Relaxed structures: Mg3Au2In

Films of Mg3Au2In with (101) faces were cut to different thicknesses. Each has the bulk's composition, and bare surfaces. Indices refer to the conventional cell of the ordered crystal (P4/mmm). The in-plane lattice was held at the bulk's, and all atoms relaxed.

Mg3Au2In (P4/mmm), relaxed in r2SCAN:
{"group": "P4/mmm", "cell": {"a": 3.266, "c": 10.874}, "sites": [["Au", "2h", 0.5, 0.5, 0.1511], ["In", "1d", 0.5, 0.5, 0.5], ["Mg", "1a", 0, 0, 0], ["Mg", "2g", 0, 0, 0.2972]]}

Mg3Au2In (P4/mmm), relaxed in PBEsol:
{"group": "P4/mmm", "cell": {"a": 3.251, "c": 10.854}, "sites": [["Au", "2h", 0.5, 0.5, 0.1507], ["In", "1d", 0.5, 0.5, 0.5], ["Mg", "1a", 0, 0, 0], ["Mg", "2g", 0, 0, 0.2974]]}

The (101) surface of Mg3Au2In (P4/mmm), 6.3 Å film, relaxed in r2SCAN:
12
Lattice="11.3582 0 0 0 3.2653 0 0 0 18.3052" pbc="T T F"
Mg 7.066 0 6.543
In 4.369 1.633 6.913
Au 1.461 1.633 7.041
Mg 10.623 0 7.723
Au 8.368 1.633 8.31
Mg 2.42 0 8.945
Mg 5.972 0 9.36
Au 0.023 1.633 9.996
Mg 9.127 0 10.583
Au 6.93 1.633 11.264
In 4.022 1.633 11.392
Mg 1.326 0 11.762

The (101) surface of Mg3Au2In (P4/mmm), 6.3 Å film, relaxed in PBEsol:
12
Lattice="11.3303 0 0 0 3.2511 0 0 0 18.3052" pbc="T T F"
Mg 7.075 0 6.522
In 4.343 1.626 6.94
Au 1.461 1.626 7.066
Mg 10.595 0 7.712
Au 8.342 1.626 8.335
Mg 2.394 0 8.982
Mg 5.977 0 9.324
Au 0.029 1.626 9.97
Mg 9.106 0 10.593
Au 6.91 1.626 11.239
In 4.028 1.626 11.365
Mg 1.296 0 11.783

The (101) surface of Mg3Au2In (P4/mmm), 9.4 Å film, relaxed in r2SCAN:
18
Lattice="11.3582 0 0 0 3.2653 0 0 0 21.4374" pbc="T T F"
Mg 6.975 0 6.808
Au 1.288 1.633 6.762
In 4.351 1.633 7.217
Mg 10.501 0 7.581
Au 8.373 1.633 8.509
Mg 2.143 0 8.711
Mg 6.202 0 9.699
Au 0.062 1.633 9.784
Mg 9.38 0 10.719
In 3.701 1.633 10.719
Mg 1.201 0 11.739
Au 7.341 1.633 11.653
Mg 5.259 0 12.726
Au 10.387 1.633 12.929
Mg 8.259 0 13.857
In 3.052 1.633 14.221
Mg 0.428 0 14.629
Au 6.115 1.633 14.675

The (101) surface of Mg3Au2In (P4/mmm), 9.4 Å film, relaxed in PBEsol:
18
Lattice="11.3303 0 0 0 3.2511 0 0 0 21.4374" pbc="T T F"
Mg 6.975 0 6.804
Au 1.326 1.626 6.791
In 4.322 1.626 7.21
Mg 10.49 0 7.574
Au 8.364 1.626 8.532
Mg 2.136 0 8.747
Mg 6.201 0 9.686
Au 0.055 1.626 9.777
Mg 9.357 0 10.719
In 3.692 1.626 10.719
Au 7.329 1.626 11.661
Mg 1.184 0 11.752
Mg 5.249 0 12.691
Au 10.351 1.626 12.905
Mg 8.225 0 13.864
In 3.062 1.626 14.227
Mg 0.409 0 14.634
Au 6.058 1.626 14.646

The (101) surface of Mg3Au2In (P4/mmm), 12.5 Å film, relaxed in r2SCAN:
24
Lattice="11.3582 0 0 0 3.2653 0 0 0 24.5696" pbc="T T F"
Mg 6.885 0 6.831
Au 1.275 1.633 6.77
In 4.282 1.633 7.231
Mg 10.464 0 7.491
Au 8.345 1.633 8.482
Mg 2.09 0 8.733
Au 11.317 1.633 9.692
Mg 6.248 0 9.781
Mg 9.296 0 10.68
In 3.718 1.633 10.76
Mg 1.106 0 11.67
Au 7.308 1.633 11.799
Au 10.464 1.633 12.771
Mg 5.308 0 12.9
In 2.695 1.633 13.81
Mg 8.475 0 13.889
Mg 0.166 0 14.789
Au 6.455 1.633 14.877
Mg 4.324 0 15.837
Au 9.426 1.633 16.087
Mg 7.307 0 17.079
In 2.132 1.633 17.338
Mg 10.887 0 17.739
Au 5.138 1.633 17.799

The (101) surface of Mg3Au2In (P4/mmm), 12.5 Å film, relaxed in PBEsol:
24
Lattice="11.3303 0 0 0 3.2511 0 0 0 24.5696" pbc="T T F"
Mg 6.902 0 6.837
Au 1.324 1.626 6.809
In 4.278 1.626 7.249
Mg 10.467 0 7.489
Au 8.355 1.626 8.514
Mg 2.1 0 8.777
Au 11.29 1.626 9.687
Mg 6.249 0 9.771
Mg 9.281 0 10.694
In 3.73 1.626 10.775
Mg 1.098 0 11.674
Au 7.289 1.626 11.801
Au 10.44 1.626 12.769
Mg 5.299 0 12.895
In 2.668 1.626 13.795
Mg 8.447 0 13.876
Mg 0.148 0 14.799
Au 6.438 1.626 14.882
Mg 4.298 0 15.793
Au 9.373 1.626 16.056
Mg 7.261 0 17.08
In 2.12 1.626 17.321
Mg 10.826 0 17.732
Au 5.074 1.626 17.76
